Relaxed structures: MnFe2Co2Ni7

In MnFe2Co2Ni7, one Co atom in 8 was replaced by Al or Pt. All runs used one cell of 48 atoms, in which the atoms and the lattice relaxed.

Al substituting for Co in MnFe2Co2Ni7 (P4/mmm), 1 in 8, spin-polarized, relaxed in PBEsol:
{"group": "I4mm", "cell": {"a": 6.971, "c": 21.156}, "sites": [["Al", "2a", 0, 0, 0.6668], ["Co", "2a", 0, 0, 0.1669], ["Co", "2a", 0, 0, 0.3335], ["Co", "2a", 0, 0, 0.8322], ["Co", "4b", 0, 0.5, 0.1667], ["Co", "4b", 0, 0.5, 0.3335], ["Fe", "8c", 0.2433, 0.2433, 0.1668], ["Fe", "8c", 0.2497, 0.2497, 0.8335], ["Mn", "8c", 0.25, 0.25, 0.9998], ["Ni", "2a", 0, 0, 0.5007], ["Ni", "2a", 0, 0, 0.9997], ["Ni", "4b", 0, 0.5, 0.4998], ["Ni", "8d", 0, 0.2495, 0.2506], ["Ni", "8d", 0, 0.2496, 0.9153], ["Ni", "8d", 0, 0.2496, 0.0841], ["Ni", "8d", 0, 0.2498, 0.4155], ["Ni", "8d", 0, 0.2517, 0.5844], ["Ni", "8d", 0, 0.2527, 0.7501]]}

Pt substituting for Co in MnFe2Co2Ni7 (P4/mmm), 1 in 8, spin-polarized, relaxed in PBEsol:
{"group": "I4mm", "cell": {"a": 6.98, "c": 21.245}, "sites": [["Co", "2a", 0, 0, 0.1667], ["Co", "2a", 0, 0, 0.3338], ["Co", "2a", 0, 0, 0.8337], ["Co", "4b", 0, 0.5, 0.1668], ["Co", "4b", 0, 0.5, 0.3339], ["Fe", "8c", 0.2432, 0.2432, 0.1668], ["Fe", "8c", 0.2497, 0.2497, 0.3338], ["Mn", "8c", 0.2497, 0.2497, 0.9993], ["Ni", "2a", 0, 0, 0.4995], ["Ni", "2a", 0, 0, 0.9995], ["Ni", "4b", 0, 0.5, 0.4994], ["Ni", "8d", 0, 0.2491, 0.2507], ["Ni", "8d", 0, 0.2492, 0.0839], ["Ni", "8d", 0, 0.2499, 0.9153], ["Ni", "8d", 0, 0.25, 0.4154], ["Ni", "8d", 0, 0.254, 0.5827], ["Ni", "8d", 0, 0.2542, 0.7519], ["Pt", "2a", 0, 0, 0.6668]]}
